Computed properties of Sc2TiGeO7 (Cmc21)

The starting structure is that of La2Ti2O7 (Cmc2_1), with La replaced by Sc and half of the Ti replaced by Ge in one ordered arrangement.

How was it computed?
The geometry is from PBE (VASP, 520 eV cutoff) under symmetry constraints. Single-point runs followed with the hybrid HSEsol (VASP). Values from the machine-learned potential SevenNet-l3i5+D3(BJ) follow a separate relaxation.

Computing times, on virtual CPUs of a shared server
Method | k-points | One run
PBE (VASP) | 6×4×6 | 3.1 min on 8 CPUs
HSEsol (VASP) | 3×2×3 | 12 min on 16 CPUs
SevenNet-l3i5+D3(BJ) | n/a | 1.8 s on 1 CPU
One run is the wall time to compute the 22-atom cell from scratch, at fixed geometry with those k-points, plus any analysis of its bands, orbitals and charges, which differs between methods.

A machine-learned potential finds that this structure, once disturbed, distorts and gains at least 83 meV per atom.

What does the calculation predict?
Property | Method and value
Band gap (eV) | PBE gives 3.07, HSEsol gives 4.72
Formation energy (eV/atom) | PBE gives −2.727, SevenNet-l3i5+D3(BJ) gives −2.789
Volume per atom (Å³) | PBE gives 11.25, SevenNet-l3i5+D3(BJ) gives 10.92
Harmonic-mean electron mass (m_e) | PBE gives 2.422

In PBE the gap is indirect; the valence edge is mainly O p; the conduction edge is mainly Ti d and Sc d. mBJ in the program VASP has no result, as it failed a test of convergence.

What is known of its stability?
At 0 K, SevenNet-l3i5+D3(BJ) finds it unstable against strain.

Where are the atoms?
The crystal is orthorhombic, Cmc21 (No. 36), with a = 3.631 Å, b = 25.426 Å, c = 5.361 Å. Its sites are O 4a (0, 0.2177, 0.046), 4a (0, 0.1232, 0.935), 4a (0, 0.6413, 0.267), 4a (0, 0.4602, 0.215), 4a (0, 0.0231, 0.089), 4a (0, 0.0882, 0.441), 4a (0, 0.2061, 0.530); Sc 4a (0, 0.2780, 0.295), 4a (0, 0.5515, 0.322); Ti 4a (0, 0.0607, 0.793); Ge 4a (0, 0.1557, 0.263). Ti has 5 O at 1.76 to 2.01 Å; Ge has 6 O at 1.85 to 1.96 Å.